Relaxed structures: TaNbC2

The Nb and Ta atoms of TaNbC2 were arranged in different patterns on the sites that they share. All patterns used one cell of 12 atoms with 6 of these sites, and the atoms and the lattice relaxed.

TaNbC2 (C2/m), R-3m order, relaxed in PBE (GPAW):
{"group": "C2/m", "cell": {"a": 5.477, "b": 3.168, "c": 5.48, "beta": 109.33}, "sites": [["C", "4i", 0.2489, 0.5, 0.2472], ["Nb", "2d", 0, 0.5, 0.5], ["Ta", "2a", 0, 0, 0]]}

TaNbC2 (C2/m), C2/m order, relaxed in PBE (GPAW):
{"group": "C2/m", "cell": {"a": 10.499, "b": 3.169, "c": 8.942, "beta": 115.18}, "sites": [["C", "4i", 0.0017, 0, 0.7517], ["C", "4i", 0.1665, 0.5, 0.0823], ["C", "4i", 0.1668, 0.5, 0.5843], ["Nb", "2c", 0, 0, 0.5], ["Nb", "4i", 0.1663, 0.5, 0.3356], ["Ta", "2a", 0, 0, 0], ["Ta", "4i", 0.1671, 0.5, 0.8312]]}
